Relaxed structures: Na4SSe

Films of Na4SSe with (101) faces were cut to different thicknesses. Each has the bulk's composition, and bare surfaces. Indices refer to the conventional cell of the ordered crystal (P4/mmm). On the cubic axes of the simpler crystal in which S and Se aren't told apart, (101) is of the type {111}. The in-plane lattice was held at the bulk's, and all atoms relaxed.

The (101) surface of Na4SSe (P4/mmm), 3.8 Å film, relaxed in r2SCAN (VASP):
6
Lattice="8.1268 0 0 0 4.6816 0 0 0 14.9691" pbc="T T F"
Na 8.07 0 6.602
Na 4.134 2.341 6.584
S 5.425 0 7.485
Se 1.361 2.341 7.485
Na 2.78 0 8.367
Na 6.716 2.341 8.385

The (101) surface of Na4SSe (P4/mmm), 3.8 Å film, relaxed in PBEsol (VASP):
6
Lattice="8.1243 0 0 0 4.6846 0 0 0 14.9691" pbc="T T F"
Na 8.064 0 6.595
Na 4.134 2.342 6.573
S 5.423 0 7.485
Se 1.361 2.342 7.485
Na 2.782 0 8.374
Na 6.712 2.342 8.396

The (101) surface of Na4SSe (P4/mmm), 3.8 Å film, relaxed in AM05 (SIESTA):
6
Lattice="8.2118 0 0 0 4.7348 0 0 0 14.9691" pbc="T T F"
Na 8.152 0 6.6
Na 4.176 2.367 6.567
S 5.481 0 7.485
Se 1.376 2.367 7.485
Na 2.811 0 8.369
Na 6.787 2.367 8.402

The (101) surface of Na4SSe (P4/mmm), 7.7 Å film, relaxed in r2SCAN (VASP):
12
Lattice="8.1268 0 0 0 4.6816 0 0 0 18.7965" pbc="T T F"
Na 8.059 0 6.608
Na 4.163 2.341 6.62
Se 1.374 2.341 7.395
S 5.433 0 7.513
Na 2.77 0 8.445
Na 6.755 2.341 8.482
Na 1.392 2.341 10.314
Na 5.377 0 10.351
S 2.715 0 11.283
Se 6.774 2.341 11.401
Na 0.089 0 12.188
Na 3.985 2.341 12.177

The (101) surface of Na4SSe (P4/mmm), 7.7 Å film, relaxed in PBEsol (VASP):
12
Lattice="8.1243 0 0 0 4.6846 0 0 0 18.7965" pbc="T T F"
Na 8.04 0 6.603
Na 4.159 2.342 6.627
Se 1.364 2.342 7.384
S 5.424 0 7.513
Na 2.753 0 8.447
Na 6.747 2.342 8.49
Na 5.392 0 10.349
Na 1.398 2.342 10.307
S 2.721 0 11.284
Se 6.781 2.342 11.413
Na 0.105 0 12.193
Na 3.986 2.342 12.17

The (101) surface of Na4SSe (P4/mmm), 7.7 Å film, relaxed in AM05 (SIESTA):
12
Lattice="8.2118 0 0 0 4.7348 0 0 0 18.7965" pbc="T T F"
Na 8.132 0 6.602
Na 4.197 2.367 6.623
Se 1.378 2.367 7.372
S 5.482 0 7.494
Na 2.779 0 8.452
Na 6.822 2.367 8.483
Na 5.454 0 10.345
Na 1.411 2.367 10.313
S 2.751 0 11.302
Se 6.854 2.367 11.425
Na 0.1 0 12.195
Na 4.036 2.367 12.173

The (101) surface of Na4SSe (P4/mmm), 11.5 Å film, relaxed in r2SCAN (VASP):
18
Lattice="8.1268 0 0 0 4.6816 0 0 0 22.6239" pbc="T T F"
Na 8.05 0 6.612
Na 4.141 2.341 6.616
Se 1.366 2.341 7.41
S 5.414 0 7.501
Na 6.744 2.341 8.446
Na 2.747 0 8.463
Na 5.376 0 10.338
Na 1.414 2.341 10.347
S 2.723 0 11.312
Se 6.786 2.341 11.312
Na 0.069 0 12.285
Na 4.031 2.341 12.277
Na 2.698 0 14.161
Na 6.828 2.341 14.178
S 0.032 0 15.123
Se 4.079 2.341 15.214
Na 5.522 0 16.012
Na 1.305 2.341 16.008

The (101) surface of Na4SSe (P4/mmm), 11.5 Å film, relaxed in PBEsol (VASP):
18
Lattice="8.1243 0 0 0 4.6846 0 0 0 22.6239" pbc="T T F"
Na 8.047 0 6.591
Na 4.143 2.342 6.61
Se 1.367 2.342 7.393
S 5.414 0 7.486
Na 6.749 2.342 8.436
Na 2.746 0 8.453
Na 5.377 0 10.327
Na 1.414 2.342 10.344
S 2.722 0 11.312
Se 6.784 2.342 11.312
Na 0.067 0 12.297
Na 4.03 2.342 12.279
Na 2.698 0 14.171
Na 6.819 2.342 14.188
S 0.029 0 15.138
Se 4.077 2.342 15.231
Na 5.521 0 16.033
Na 1.301 2.342 16.014

The (101) surface of Na4SSe (P4/mmm), 11.5 Å film, relaxed in AM05 (SIESTA):
18
Lattice="8.2118 0 0 0 4.7348 0 0 0 22.6239" pbc="T T F"
Na 8.134 0 6.582
Na 4.185 2.367 6.595
Se 1.38 2.367 7.368
S 5.47 0 7.462
Na 2.773 0 8.44
Na 6.819 2.367 8.423
Na 5.437 0 10.332
Na 1.427 2.367 10.339
S 2.751 0 11.312
Se 6.857 2.367 11.312
Na 0.065 0 12.292
Na 4.075 2.367 12.285
Na 2.73 0 14.184
Na 6.895 2.367 14.201
S 0.032 0 15.162
Se 4.122 2.367 15.256
Na 5.58 0 16.042
Na 1.317 2.367 16.029

The (101) surface of Na4SSe (P4/mmm), 15.3 Å film, relaxed in r2SCAN (VASP):
24
Lattice="8.1268 0 0 0 4.6816 0 0 0 26.4514" pbc="T T F"
Na 8.055 0 6.595
Na 4.146 2.341 6.62
Se 1.37 2.341 7.404
S 5.42 0 7.498
Na 6.754 2.341 8.431
Na 2.752 0 8.46
Na 5.388 0 10.341
Na 1.413 2.341 10.349
S 2.718 0 11.302
Se 6.795 2.341 11.318
Na 4.039 2.341 12.242
Na 0.063 0 12.305
Na 2.68 0 14.146
Na 6.832 2.341 14.209
S 0.025 0 15.15
Se 4.075 2.341 15.133
Na 5.482 0 16.11
Na 1.33 2.341 16.103
Na 8.118 0 17.991
Na 4.116 2.341 18.021
S 5.45 0 18.954
Se 1.373 2.341 19.047
Na 6.724 2.341 19.831
Na 2.815 0 19.856

The (101) surface of Na4SSe (P4/mmm), 15.3 Å film, relaxed in PBEsol (VASP):
24
Lattice="8.1243 0 0 0 4.6846 0 0 0 26.4514" pbc="T T F"
Na 8.044 0 6.575
Na 4.145 2.342 6.601
Se 1.366 2.342 7.38
S 5.415 0 7.483
Na 2.744 0 8.444
Na 6.75 2.342 8.434
Na 5.384 0 10.325
Na 1.411 2.342 10.334
S 2.716 0 11.295
Se 6.792 2.342 11.316
Na 4.035 2.342 12.233
Na 0.062 0 12.298
Na 2.68 0 14.153
Na 6.832 2.342 14.219
Se 4.075 2.342 15.135
S 0.026 0 15.157
Na 5.483 0 16.126
Na 1.331 2.342 16.117
Na 8.123 0 18.007
Na 4.116 2.342 18.017
S 5.451 0 18.969
Se 1.377 2.342 19.072
Na 6.722 2.342 19.85
Na 2.823 0 19.877

The (101) surface of Na4SSe (P4/mmm), 15.3 Å film, relaxed in AM05 (SIESTA):
24
Lattice="8.2118 0 0 0 4.7348 0 0 0 26.4514" pbc="T T F"
Na 8.14 0 6.564
Na 4.193 2.367 6.581
Se 1.386 2.367 7.347
S 5.48 0 7.455
Na 2.775 0 8.422
Na 6.83 2.367 8.417
Na 5.443 0 10.314
Na 1.421 2.367 10.324
S 2.745 0 11.29
Se 6.863 2.367 11.309
Na 4.077 2.367 12.225
Na 0.059 0 12.286
Na 2.713 0 14.165
Na 6.906 2.367 14.226
Se 4.12 2.367 15.142
S 0.027 0 15.161
Na 5.541 0 16.137
Na 1.351 2.367 16.127
Na 8.209 0 18.029
Na 4.154 2.367 18.034
S 5.503 0 18.996
Se 1.386 2.367 19.104
Na 2.844 0 19.887
Na 6.79 2.367 19.871
